Computed properties of Ag4Zn3 (I4/mmm)

The starting structure is a calculated one from the Alexandria database (agm003257663).

How was it computed?
We optimised the atoms and lattice with plane-wave PBEsol, keeping the symmetry. For comparison we relaxed it with the machine-learned potential PET-MAD-S 1.6 and r2SCAN.

Computing times, on virtual CPUs of a shared AMD EPYC server
Method | k-points | One run
PBEsol | 11×11×11 | 54 s on 1 CPU
r2SCAN | 11×11×11 | 41 s on 1 CPU
HSE06 | 10×10×10 | 40 s on 16 CPUs
HISS | 10×10×10 | 40 s on 16 CPUs
PET-MAD-S 1.6 | n/a | under 1 s on 1 CPU
One run is the wall time to compute the 7-atom cell from scratch, at fixed geometry with those k-points, plus any analysis of its bands, orbitals and charges, which differs between methods.

PBEsol: This metal's shear constants change too much with the k-mesh or smearing to give. The density of states is a broadened average over interpolated bands, and can be 20% or more from the value at the Fermi level itself.

Where are the atoms?
{"space_group": "I4/mmm (No. 139)", "abc_angstrom": [3.045, 3.045, 23.254], "angles": [90, 90, 90], "sites": [["Zn", "2a", 0, 0, 0], ["Zn", "4e", 0, 0, 0.2823], ["Ag", "4e", 0, 0, 0.1493], ["Ag", "4e", 0, 0, 0.4317]]}

What does the calculation predict?
Property | Method and value
Formation energy (eV/atom) | PBEsol gives −0.042, PET-MAD-S 1.6 gives −0.019, r2SCAN gives −0.024
Volume per atom (Å³) | PBEsol gives 15.40, PET-MAD-S 1.6 gives 15.88, r2SCAN gives 15.84
Bulk modulus (GPa) | PBEsol gives 114
Density of states at E_F (states/eV per atom) | PBEsol gives 0.26, r2SCAN gives 0.23
Highest phonon at Γ (cm⁻¹) | PBEsol gives 175, PET-MAD-S 1.6 gives 163, r2SCAN gives 170

It has no band gap in PBEsol. It has none in HSE06 or HISS either.

What is known of its stability?
At 0 K, PBEsol finds no imaginary vibration at the zone centre, though PET-MAD-S 1.6 finds almost no stiffness against one strain.